Relaxed structures: Y4ScSe4

In Y4ScSe4, one Y atom in 16 was replaced by Zr, La or Lu. All runs used one cell of 36 atoms, in which the atoms and the lattice relaxed.

Y4ScSe4 (I4/m), relaxed in PBEsol:
{"group": "I4/m", "cell": {"a": 8.733, "c": 5.643}, "sites": [["Sc", "2a", 0, 0, 0], ["Se", "8h", 0.0933, 0.2933, 0], ["Y", "8h", 0.0968, 0.2934, 0.5]]}

Y4ScSe4 (I4/m), relaxed in HSE06:
{"group": "I4/m", "cell": {"a": 8.804, "c": 5.692}, "sites": [["Sc", "2a", 0, 0, 0], ["Se", "8h", 0.0934, 0.2935, 0], ["Y", "8h", 0.0963, 0.293, 0.5]]}

Zr substituting for Y in Y4ScSe4 (I4/m), 1 in 16, relaxed in r2SCAN:
36
Lattice="-8.8242 -0.0061 -5.6978 -0.0062 -8.8041 5.6978 0.0062 8.8041 5.6978" pbc="T T T"
Y -7.953 2.57 -2.862
Y -6.253 -0.884 -2.837
Se -7.909 -6.307 0
Y -6.933 -3.618 0
Y -3.6 -1.862 0
Se -6.261 -0.802 0
Se -2.604 0.814 0
Y -5.237 1.862 0
Se -8.006 2.584 0
Y -6.984 5.255 0
Sc -4.431 -4.465 2.626
Se -5.25 -7.03 2.787
Y -0.871 -2.565 2.84
Y -6.253 -0.884 2.837
Se -1.797 3.569 2.834
Se -7.021 5.218 2.833
Se -3.598 6.963 2.846
Se -1.804 -5.236 2.864
Se -7.028 -3.586 2.865
Se -3.605 -1.841 2.852
Y -2.591 0.841 2.862
Se -5.243 1.774 2.911
Y -7.953 2.57 2.862
Sc -4.424 4.339 3.072
Y -1.779 -5.271 5.698
Se -0.816 -2.594 5.698
Y -3.598 -1.914 5.698
Se -6.202 -0.715 5.698
Sc -0.036 0.013 5.698
Se -2.681 0.801 5.698
Zr -5.063 2.319 5.698
Y -1.905 3.541 5.698
Se -0.825 6.196 5.698
Sc -0.028 8.766 5.698
Y -2.591 0.841 8.534
Y -0.871 -2.565 8.555

Zr substituting for Y in Y4ScSe4 (I4/m), 1 in 16, relaxed in PBEsol:
36
Lattice="-8.682 -0.0153 -5.6224 -0.0153 -8.7364 5.6224 0.0153 8.7364 5.6224" pbc="T T T"
Y -6.146 -0.817 -2.823
Y -7.816 2.557 -2.827
Se -7.822 -6.212 0
Y -6.81 -3.599 0
Y -3.502 -1.776 0
Se -6.175 -0.832 0
Se -2.547 0.832 0
Y -5.205 1.788 0
Se -7.909 2.573 0
Y -6.869 5.197 0
Sc -4.35 -4.391 2.645
Se -5.147 -6.932 2.769
Se -1.802 -5.193 2.815
Se -6.882 -3.551 2.812
Y -0.854 -2.571 2.805
Se -3.547 -1.815 2.816
Y -6.146 -0.817 2.823
Y -2.537 0.831 2.82
Y -7.816 2.557 2.827
Se -1.787 3.543 2.808
Se -6.867 5.185 2.811
Se -3.532 6.922 2.807
Se -5.131 1.805 2.854
Sc -4.335 4.346 2.978
Y -1.744 -5.23 5.622
Se -0.776 -2.574 5.622
Y -3.482 -1.768 5.622
Se -6.132 -0.846 5.622
Sc -8.661 -0.005 5.622
Sc -0.047 0.024 5.622
Se -2.603 0.845 5.622
Zr -5.22 1.675 5.622
Y -1.886 3.539 5.622
Se -0.797 6.173 5.622
Y -0.854 -2.571 8.439
Y -2.537 0.831 8.425

Zr substituting for Y in Y4ScSe4 (I4/m), 1 in 16, relaxed in HSE06:
36
Lattice="-8.803 -0.0077 -5.6778 -0.0079 -8.7617 5.6778 0.0079 8.7617 5.6778" pbc="T T T"
Y -7.927 2.573 -2.853
Y -6.226 -0.888 -2.822
Se -7.866 -6.285 0
Y -6.947 -3.578 0
Y -3.614 -1.888 0
Se -6.248 -0.779 0
Sc -0.036 -0.033 0
Se -2.595 0.791 0
Y -5.2 1.881 0
Se -7.975 2.555 0
Y -6.962 5.215 0
Sc -4.418 -4.45 2.638
Se -5.244 -7.001 2.755
Y -0.88 -2.575 2.832
Se -3.594 -1.836 2.839
Y -6.226 -0.888 2.822
Se -1.787 3.54 2.824
Se -7.007 5.201 2.822
Se -3.586 6.926 2.839
Se -1.795 -5.222 2.854
Se -7.015 -3.561 2.856
Y -2.6 0.845 2.852
Se -5.237 1.761 2.923
Y -7.927 2.573 2.853
Sc -4.41 4.311 3.04
Y -1.766 -5.249 5.678
Se -0.828 -2.571 5.678
Y -3.608 -1.944 5.678
Se -6.196 -0.72 5.678
Sc -0.045 0.012 5.678
Se -2.701 0.791 5.678
Zr -5.018 2.398 5.678
Y -1.868 3.517 5.678
Se -0.819 6.173 5.678
Y -0.88 -2.575 8.524
Y -2.6 0.845 8.504

La substituting for Y in Y4ScSe4 (I4/m), 1 in 16, relaxed in r2SCAN:
36
Lattice="-8.8787 0.01 -5.741 0.01 -8.8328 5.741 -0.01 8.8328 5.741" pbc="T T T"
Y -6.279 -0.846 -2.878
Y -8.023 2.581 -2.87
Se -8.145 -6.193 0
Y -7.066 -3.545 0
Y -3.608 -1.911 0
Se -6.246 -0.829 0
Sc -8.835 -0.012 0
Se -2.606 0.792 0
Y -5.281 1.834 0
Se -8.041 2.59 0
Y -7.035 5.257 0
Se -5.272 1.833 2.797
Sc -4.441 4.431 2.817
Se -5.262 -7 2.944
Se -1.811 -5.235 2.873
Sc -4.431 -4.401 2.924
Se -7.053 -3.582 2.875
Y -0.848 -2.574 2.873
Se -3.601 -1.808 2.867
Y -6.279 -0.846 2.878
Y -2.606 0.869 2.87
Y -8.023 2.581 2.87
Se -1.821 3.598 2.868
Se -7.063 5.251 2.866
Se -3.611 7.025 2.874
Y -1.918 -5.245 5.741
Se -0.846 -2.591 5.741
Y -3.608 -1.843 5.741
Se -6.284 -0.848 5.741
Sc -8.866 0.016 5.741
Se -2.517 0.795 5.741
La -5.261 1.949 5.741
Y -1.822 3.564 5.741
Se -0.832 6.241 5.741
Y -0.848 -2.574 8.609
Y -2.606 0.869 8.612

La substituting for Y in Y4ScSe4 (I4/m), 1 in 16, relaxed in PBEsol:
36
Lattice="-8.7764 0.0071 -5.6655 0.0071 -8.7405 5.6655 -0.0071 8.7405 5.6655" pbc="T T T"
Y -6.188 -0.844 -2.838
Y -7.93 2.572 -2.83
Se -8.045 -6.139 0
Y -7.007 -3.504 0
Y -3.546 -1.849 0
Se -6.179 -0.829 0
Sc -8.735 -0.016 0
Se -2.57 0.793 0
Y -5.229 1.788 0
Se -7.941 2.551 0
Y -6.974 5.204 0
Se -1.806 -5.181 2.833
Se -6.964 -3.545 2.834
Y -0.845 -2.566 2.835
Se -3.559 -1.799 2.831
Y -6.188 -0.844 2.838
Y -2.588 0.86 2.831
Se -5.213 1.818 2.764
Y -7.93 2.572 2.83
Se -1.813 3.559 2.833
Sc -4.391 4.383 2.766
Se -6.971 5.195 2.831
Se -3.566 6.941 2.834
Se -5.206 -6.923 2.901
Sc -4.384 -4.357 2.9
Y -1.876 -5.201 5.665
Se -0.842 -2.561 5.665
Y -3.555 -1.792 5.665
Se -6.22 -0.844 5.665
Sc -8.769 0.012 5.665
Se -2.484 0.795 5.665
La -5.212 1.894 5.665
Y -1.774 3.52 5.665
Se -0.821 6.18 5.665
Y -0.845 -2.566 8.496
Y -2.588 0.86 8.5

La substituting for Y in Y4ScSe4 (I4/m), 1 in 16, relaxed in HSE06:
36
Lattice="-8.8516 0.008 -5.7173 0.008 -8.8049 5.7173 -0.008 8.8049 5.7173" pbc="T T T"
Y -6.238 -0.848 -2.866
Y -7.99 2.593 -2.859
Se -8.117 -6.184 0
Y -7.052 -3.541 0
Y -3.6 -1.896 0
Se -6.236 -0.833 0
Sc -8.808 -0.013 0
Se -2.594 0.789 0
Y -5.269 1.809 0
Se -8.018 2.575 0
Y -7.028 5.239 0
Se -5.261 1.832 2.784
Sc -4.428 4.416 2.814
Se -5.253 -6.973 2.933
Se -1.81 -5.225 2.863
Sc -4.42 -4.389 2.903
Se -7.027 -3.564 2.864
Y -0.853 -2.585 2.86
Se -3.585 -1.808 2.857
Y -6.238 -0.848 2.866
Y -2.619 0.872 2.86
Y -7.99 2.593 2.859
Se -1.819 3.58 2.855
Se -7.035 5.241 2.853
Se -3.593 6.997 2.86
Y -1.897 -5.233 5.717
Se -0.843 -2.578 5.717
Y -3.594 -1.816 5.717
Se -6.274 -0.852 5.717
Sc -8.84 0.014 5.717
Se -2.499 0.796 5.717
La -5.243 1.926 5.717
Y -1.81 3.555 5.717
Se -0.83 6.229 5.717
Y -0.853 -2.585 8.574
Y -2.619 0.871 8.575

Lu substituting for Y in Y4ScSe4 (I4/m), 1 in 16, relaxed in r2SCAN:
36
Lattice="-8.8108 -0.0037 -5.7065 -0.0037 -8.8261 5.7065 0.0037 8.8261 5.7065" pbc="T T T"
Y -7.973 2.559 -2.851
Y -6.256 -0.853 -2.849
Se -7.951 -6.251 0
Y -6.942 -3.577 0
Y -3.554 -1.823 0
Se -6.229 -0.814 0
Sc -0.009 -0.004 0
Se -2.596 0.831 0
Y -5.254 1.851 0
Se -7.996 2.604 0
Y -6.962 5.271 0
Se -5.225 -7.019 2.818
Sc -4.409 -4.418 2.814
Y -6.256 -0.853 2.849
Se -1.822 -5.232 2.853
Se -6.999 -3.602 2.853
Y -0.845 -2.563 2.853
Se -3.592 -1.821 2.855
Y -2.547 0.836 2.852
Se -5.221 1.807 2.888
Y -7.973 2.559 2.851
Se -1.818 3.594 2.853
Sc -4.406 4.408 2.892
Se -6.995 5.224 2.854
Se -3.588 7.005 2.852
Y -1.814 -5.27 5.707
Se -0.807 -2.601 5.707
Y -3.552 -1.852 5.707
Se -6.206 -0.789 5.707
Sc -0.02 0.01 5.707
Se -2.638 0.829 5.707
Lu -5.258 1.827 5.707
Y -1.861 3.566 5.707
Se -0.817 6.226 5.707
Y -0.845 -2.563 8.56
Y -2.547 0.836 8.562

Lu substituting for Y in Y4ScSe4 (I4/m), 1 in 16, relaxed in PBEsol:
36
Lattice="-8.7176 -0.0018 -5.6349 -0.0018 -8.7251 5.6349 0.0018 8.7251 5.6349" pbc="T T T"
Y -6.166 -0.85 -2.814
Y -7.88 2.553 -2.816
Se -7.866 -6.185 0
Y -6.897 -3.527 0
Y -3.513 -1.788 0
Se -6.17 -0.808 0
Sc -0.007 -0.004 0
Se -2.56 0.822 0
Y -5.204 1.81 0
Se -7.906 2.57 0
Y -6.911 5.223 0
Se -5.173 -6.93 2.786
Se -1.806 -5.177 2.818
Sc -4.361 -4.369 2.784
Se -6.917 -3.555 2.818
Y -0.843 -2.557 2.817
Se -3.549 -1.808 2.818
Y -6.166 -0.85 2.814
Y -2.549 0.837 2.816
Se -5.171 1.795 2.849
Y -7.88 2.553 2.816
Se -1.804 3.548 2.817
Se -6.915 5.17 2.817
Se -3.547 6.917 2.817
Sc -4.359 4.356 2.851
Y -1.774 -5.214 5.635
Se -0.803 -2.561 5.635
Y -3.51 -1.814 5.635
Se -6.146 -0.777 5.635
Sc -0.018 0.011 5.635
Se -2.6 0.82 5.635
Lu -5.203 1.801 5.635
Y -1.816 3.516 5.635
Se -0.814 6.162 5.635
Y -0.843 -2.557 8.452
Y -2.549 0.837 8.454

Lu substituting for Y in Y4ScSe4 (I4/m), 1 in 16, relaxed in HSE06:
36
Lattice="-8.7906 -0.0022 -5.685 -0.0022 -8.7978 5.685 0.0022 8.7978 5.685" pbc="T T T"
Y -6.224 -0.855 -2.837
Y -7.954 2.57 -2.841
Se -7.936 -6.234 0
Y -6.954 -3.556 0
Y -3.543 -1.802 0
Se -6.217 -0.815 0
Sc -0.01 -0.006 0
Se -2.584 0.833 0
Y -5.243 1.827 0
Se -7.968 2.59 0
Y -6.969 5.26 0
Se -5.218 -6.99 2.815
Se -1.823 -5.22 2.843
Sc -4.398 -4.403 2.793
Se -6.976 -3.586 2.843
Y -0.845 -2.573 2.842
Se -3.578 -1.822 2.844
Y -6.224 -0.855 2.837
Y -2.561 0.838 2.84
Y -7.954 2.57 2.841
Se -1.821 3.578 2.842
Se -6.974 5.212 2.842
Se -3.575 6.976 2.841
Se -5.215 1.808 2.87
Sc -4.396 4.394 2.892
Y -1.796 -5.254 5.685
Se -0.815 -2.585 5.685
Y -3.544 -1.833 5.685
Se -6.197 -0.787 5.685
Sc -0.014 0.008 5.685
Se -2.617 0.825 5.685
Lu -5.241 1.826 5.685
Y -1.831 3.548 5.685
Se -0.822 6.212 5.685
Y -0.845 -2.573 8.529
Y -2.561 0.838 8.53
